Computed properties of FePt5 (C2/m)

This crystal was modelled from CoPt5 (C2/m) by replacing Co by Fe.

Quantum ESPRESSO relaxed the cell in PBEsol, with GBRV 1.5 ultrasoft PBEsol pseudopotentials, cutoffs of 45 Ry for the orbitals and 360 Ry for the density, and Gaussian smearing of 0.1 eV. That geometry also served for r2SCAN (VASP) and mBEEF (VASP). A copy was also relaxed with the machine-learned potential PET-OMat-S.

Computing times, on virtual CPUs of a shared AMD EPYC server
Method | k-points | One run
PBEsol (Quantum ESPRESSO) | 14×8×14 | 5.9 min on 16 CPUs
r2SCAN (VASP) | 14×8×14 | not given
mBEEF (VASP) | 14×8×14 | not given
PET-OMat-S | n/a | under 1 s on 1 CPU
One run is the wall time to compute the 6-atom cell from scratch, at fixed geometry with those k-points, plus any analysis of its bands, orbitals and charges, which differs between methods.

The properties listed below are for a state with no moment on Fe. mBEEF is a meta-GGA that was fitted to molecules, solids and adsorption together. The density of states is a broadened average over interpolated bands, and can be 20% or more from the value at the Fermi level itself. A review of the runs doubts the volume per atom, density of states and formation energy from PBEsol (Quantum ESPRESSO), r2SCAN (VASP) and mBEEF (VASP), as the run may have ended in a false, metastable or unconverged electronic or spin state.

The crystal is monoclinic (C2/m). Its primitive cell in POSCAR format:
FePt5
1.0
0 2.7268 0
-1.2623 0 5.3122
5.8939 -1.3634 -0.0001
Fe Pt
1 5
Direct
0 0 0
0 0.5 0
0.3392 0.1623 0.6784
0.6608 0.8377 0.3216
0.3377 0.6763 0.6754
0.6623 0.3237 0.3246

Property | Method and value
Formation energy (eV/atom) | PBEsol gives 0.049, PET-OMat-S gives −0.142
Volume per atom (Å³) | PBEsol gives 14.23, PET-OMat-S gives 15.15
Bulk modulus (GPa) | PET-OMat-S gives 166
Density of states at E_F (states/eV per atom) | PBEsol gives 2.02, r2SCAN gives 1.85, mBEEF gives 1.70

It has no band gap in PBEsol, and the states at the Fermi level are mainly Pt d and Fe d. The force field EAM disagrees on the bulk modulus, giving 275 GPa.

At 0 K, PET-OMat-S finds no imaginary vibration in a supercell of 12 atoms. In PBEsol it is unstable against its elements.